Relaxed structures: Mg2HgZnO4

One point defect at a time was put into Mg2HgZnO4: O vacancy (next to 2 Hg and 4 Mg); Mg vacancy; Zn-on-Mg antisite. The perfect cell has 32 atoms. Its lattice was held, and the atoms relaxed.

A neutral O vacancy (next to 2 Hg and 4 Mg) in Mg2HgZnO4 (P4/mmm), 32-atom cell, relaxed in r2SCAN (VASP):
{"group": "I4/mmm", "cell": {"a": 8.961, "c": 8.933}, "sites": [["Hg", "4d", 0, 0.5, 0.25], ["Hg", "4e", 0, 0, 0.1531], ["Mg", "8i", 0, 0.277, 0], ["Mg", "8j", 0, 0.2256, 0.5], ["O", "2b", 0, 0, 0.5], ["O", "4c", 0, 0.5, 0], ["O", "8h", 0.2452, 0.2452, 0.5], ["O", "16n", 0, 0.2434, 0.2469], ["Zn", "8f", 0.25, 0.25, 0.25]]}

A neutral O vacancy (next to 2 Hg and 4 Mg) in Mg2HgZnO4 (P4/mmm), 32-atom cell, relaxed in PBEsol (VASP):
{"group": "I4/mmm", "cell": {"a": 8.958, "c": 8.921}, "sites": [["Hg", "4d", 0, 0.5, 0.25], ["Hg", "4e", 0, 0, 0.1548], ["Mg", "8i", 0, 0.2761, 0], ["Mg", "8j", 0, 0.2265, 0.5], ["O", "2b", 0, 0, 0.5], ["O", "4c", 0, 0.5, 0], ["O", "8h", 0.2461, 0.2461, 0.5], ["O", "16n", 0, 0.2434, 0.2475], ["Zn", "8f", 0.25, 0.25, 0.25]]}

A neutral Mg vacancy in Mg2HgZnO4 (P4/mmm), 32-atom cell, relaxed in r2SCAN (VASP):
{"group": "Immm", "cell": {"a": 8.933, "b": 8.961, "c": 8.961}, "sites": [["Hg", "8n", 0.2464, 0.2527, 0], ["Mg", "2a", 0, 0, 0], ["Mg", "2b", 0, 0.5, 0.5], ["Mg", "2c", 0, 0, 0.5], ["Mg", "8l", 0, 0.2501, 0.2462], ["O", "4e", 0.2499, 0.5, 0.5], ["O", "4f", 0.2269, 0, 0.5], ["O", "4g", 0, 0.2248, 0], ["O", "4h", 0, 0.2476, 0.5], ["O", "4i", 0, 0, 0.2512], ["O", "4j", 0, 0.5, 0.2719], ["O", "8k", 0.25, 0.25, 0.25], ["Zn", "8m", 0.241, 0.5, 0.2428]]}

A neutral Mg vacancy in Mg2HgZnO4 (P4/mmm), 32-atom cell, relaxed in PBEsol (VASP):
{"group": "Immm", "cell": {"a": 8.921, "b": 8.958, "c": 8.958}, "sites": [["Hg", "8n", 0.2465, 0.2527, 0], ["Mg", "2a", 0, 0, 0], ["Mg", "2b", 0, 0.5, 0.5], ["Mg", "2c", 0, 0, 0.5], ["Mg", "8l", 0, 0.2499, 0.246], ["O", "4e", 0.2499, 0.5, 0.5], ["O", "4f", 0.2282, 0, 0.5], ["O", "4g", 0, 0.2255, 0], ["O", "4h", 0, 0.2474, 0.5], ["O", "4i", 0, 0, 0.2512], ["O", "4j", 0, 0.5, 0.2717], ["O", "8k", 0.25, 0.25, 0.25], ["Zn", "8m", 0.2402, 0.5, 0.2431]]}

A neutral Zn-on-Mg antisite in Mg2HgZnO4 (P4/mmm), 32-atom cell, relaxed in r2SCAN (VASP):
{"group": "Immm", "cell": {"a": 8.933, "b": 8.961, "c": 8.961}, "sites": [["Hg", "8n", 0.2498, 0.2502, 0], ["Mg", "2a", 0, 0, 0], ["Mg", "2b", 0, 0.5, 0.5], ["Mg", "2d", 0, 0.5, 0], ["Mg", "8l", 0, 0.2568, 0.2501], ["O", "4e", 0.243, 0, 0], ["O", "4f", 0.2294, 0, 0.5], ["O", "4g", 0, 0.2631, 0], ["O", "4h", 0, 0.2663, 0.5], ["O", "4i", 0, 0, 0.2406], ["O", "4j", 0, 0.5, 0.2456], ["O", "8k", 0.25, 0.25, 0.25], ["Zn", "2c", 0, 0, 0.5], ["Zn", "8m", 0.2428, 0, 0.2487]]}

A neutral Zn-on-Mg antisite in Mg2HgZnO4 (P4/mmm), 32-atom cell, relaxed in PBEsol (VASP):
{"group": "Immm", "cell": {"a": 8.921, "b": 8.958, "c": 8.958}, "sites": [["Hg", "8n", 0.2497, 0.2497, 0.5], ["Mg", "2a", 0, 0, 0], ["Mg", "2b", 0, 0.5, 0.5], ["Mg", "2c", 0, 0, 0.5], ["Mg", "8l", 0, 0.2463, 0.2492], ["O", "4e", 0.2457, 0.5, 0.5], ["O", "4f", 0.2326, 0.5, 0], ["O", "4g", 0, 0.2366, 0], ["O", "4h", 0, 0.2408, 0.5], ["O", "4i", 0, 0, 0.2542], ["O", "4j", 0, 0.5, 0.2574], ["O", "8k", 0.25, 0.25, 0.25], ["Zn", "2d", 0, 0.5, 0], ["Zn", "8m", 0.2457, 0.5, 0.2514]]}
